Relaxed structures: In2AlP2As

In In2AlP2As, every P atom was replaced by N or Sb. Each began in the structure of In2AlP2As, and the atoms and the lattice relaxed within its symmetry.

In2AlP2As (P3m1), relaxed in PBEsol (VASP):
{"group": "P3m1", "cell": {"a": 4.103, "c": 10.09}, "sites": [["Al", "1a", 0, 0, 0.9932], ["As", "1a", 0, 0, 0.2356], ["In", "1b", "1/3", "2/3", 0.6734], ["In", "1c", "2/3", "1/3", 0.3349], ["P", "1b", "1/3", "2/3", 0.9271], ["P", "1c", "2/3", "1/3", 0.5858]]}

In2AlP2As (P3m1), relaxed in PBEsol+D3(BJ) (GPAW):
{"group": "P3m1", "cell": {"a": 4.064, "c": 9.996}, "sites": [["Al", "1a", 0, 0, 0.9927], ["As", "1a", 0, 0, 0.2354], ["In", "1b", "1/3", "2/3", 0.6737], ["In", "1c", "2/3", "1/3", 0.3351], ["P", "1b", "1/3", "2/3", 0.9272], ["P", "1c", "2/3", "1/3", 0.5858]]}

In2AlP2As (P3m1), relaxed in r2SCAN (VASP):
{"group": "P3m1", "cell": {"a": 4.113, "c": 10.126}, "sites": [["Al", "1a", 0, 0, 0.994], ["As", "1a", 0, 0, 0.2352], ["In", "1b", "1/3", "2/3", 0.6735], ["In", "1c", "2/3", "1/3", 0.3344], ["P", "1b", "1/3", "2/3", 0.9273], ["P", "1c", "2/3", "1/3", 0.5855]]}

In2AlN2As (P3m1), unstable to distortion according to a learned potential, relaxed in PBEsol+D3(BJ) (GPAW):
{"group": "P3m1", "cell": {"a": 3.192, "c": 11.127}, "sites": [["Al", "1a", 0, 0, 0.9454], ["As", "1a", 0, 0, 0.1719], ["In", "1b", "1/3", "2/3", 0.6991], ["In", "1c", "2/3", "1/3", 0.4213], ["N", "1b", "1/3", "2/3", 0.8959], ["N", "1c", "2/3", "1/3", 0.6163]]}

In2AlN2As (P3m1), unstable to distortion according to a learned potential, relaxed in r2SCAN (VASP):
{"group": "P3m1", "cell": {"a": 3.222, "c": 11.78}, "sites": [["Al", "1a", 0, 0, 0.9381], ["As", "1a", 0, 0, 0.1523], ["In", "1b", "1/3", "2/3", 0.7033], ["In", "1c", "2/3", "1/3", 0.4401], ["N", "1b", "1/3", "2/3", 0.8909], ["N", "1c", "2/3", "1/3", 0.6254]]}

In2AlN2As (P3m1), unstable to distortion according to a learned potential, relaxed in PBE (CP2K):
{"group": "P3m1", "cell": {"a": 3.266, "c": 11.74}, "sites": [["Al", "1a", 0, 0, 0.94], ["As", "1a", 0, 0, 0.1577], ["In", "1b", "1/3", "2/3", 0.7021], ["In", "1c", "2/3", "1/3", 0.4334], ["N", "1b", "1/3", "2/3", 0.8935], ["N", "1c", "2/3", "1/3", 0.6233]]}

In2AlSb2As (P3m1), relaxed in PBEsol (VASP):
{"group": "P3m1", "cell": {"a": 4.43, "c": 10.808}, "sites": [["Al", "1a", 0, 0, 0.0123], ["As", "1a", 0, 0, 0.2397], ["In", "1b", "1/3", "2/3", 0.6737], ["In", "1c", "2/3", "1/3", 0.3148], ["Sb", "1b", "1/3", "2/3", 0.934], ["Sb", "1c", "2/3", "1/3", 0.5755]]}
